Relaxed structures: HfZr2SnS8

Hydrostatic pressure was applied to HfZr2SnS8. The atoms and the lattice relaxed at each pressure.

HfZr2SnS8 (I-4), at 1 GPa, relaxed in PBEsol (VASP):
{"group": "I-4", "cell": {"a": 6.137, "c": 12.797}, "sites": [["Hf", "2d", 0, 0.5, 0.75], ["S", "8g", 0.1972, 0.2012, 0.6582], ["S", "8g", 0.2336, 0.7654, 0.1018], ["Sn", "2a", 0, 0, 0], ["Zr", "2b", 0, 0, 0.5], ["Zr", "2c", 0, 0.5, 0.25]]}

HfZr2SnS8 (I-4), at 2 GPa, relaxed in PBEsol (VASP):
{"group": "I-4", "cell": {"a": 6.119, "c": 12.75}, "sites": [["Hf", "2d", 0, 0.5, 0.75], ["S", "8g", 0.1978, 0.2017, 0.6578], ["S", "8g", 0.2335, 0.7653, 0.1021], ["Sn", "2a", 0, 0, 0], ["Zr", "2b", 0, 0, 0.5], ["Zr", "2c", 0, 0.5, 0.25]]}

HfZr2SnS8 (I-4), at 4 GPa, relaxed in PBEsol (VASP):
{"group": "I-4", "cell": {"a": 6.086, "c": 12.662}, "sites": [["Hf", "2d", 0, 0.5, 0.75], ["S", "8g", 0.1989, 0.2026, 0.657], ["S", "8g", 0.2338, 0.7656, 0.1026], ["Sn", "2a", 0, 0, 0], ["Zr", "2b", 0, 0, 0.5], ["Zr", "2c", 0, 0.5, 0.25]]}
